Relaxed structures: Sn2GeSi

One point defect at a time was put into Sn2GeSi: Sn vacancy (next to 1 Si and 3 Sn); Si-on-Sn antisite (next to 1 Si and 3 Sn). The perfect cell has 28 atoms. Its lattice was held, and the atoms relaxed.

A neutral Sn vacancy (next to 1 Si and 3 Sn) in Sn2GeSi (R3m), 28-atom cell, relaxed in PBE (VASP):
{"group": "R3", "cell": {"a": 11.411, "c": 21.649}, "sites": [["Ge", "3a", 0, 0, 0.6896], ["Ge", "9b", 0.0454, 0.232, 0.3561], ["Ge", "9b", 0.1452, 0.7125, 0.693], ["Si", "3a", 0, 0, 0.3114], ["Si", "9b", 0.0475, 0.2386, 0.9913], ["Si", "9b", 0.1414, 0.716, 0.3273], ["Sn", "3a", 0, 0, 0.8151], ["Sn", "9b", 0.0593, 0.2459, 0.4819], ["Sn", "9b", 0.0691, 0.2547, 0.8695], ["Sn", "9b", 0.1411, 0.7264, 0.2048], ["Sn", "9b", 0.1745, 0.1443, 0.1524]]}

A neutral Si-on-Sn antisite (next to 1 Si and 3 Sn) in Sn2GeSi (R3m), 28-atom cell, relaxed in PBE (VASP):
{"group": "R3", "cell": {"a": 11.411, "c": 21.649}, "sites": [["Ge", "3a", 0, 0, 0.6912], ["Ge", "9b", 0.0472, 0.2366, 0.3552], ["Ge", "9b", 0.1443, 0.7128, 0.6927], ["Si", "3a", 0, 0, 0.2043], ["Si", "3a", 0, 0, 0.3164], ["Si", "9b", 0.0462, 0.2372, 0.9918], ["Si", "9b", 0.1422, 0.7135, 0.3264], ["Sn", "3a", 0, 0, 0.8153], ["Sn", "9b", 0.0499, 0.2411, 0.8703], ["Sn", "9b", 0.0514, 0.2379, 0.4806], ["Sn", "9b", 0.1439, 0.7182, 0.205], ["Sn", "9b", 0.1542, 0.71, 0.8189]]}
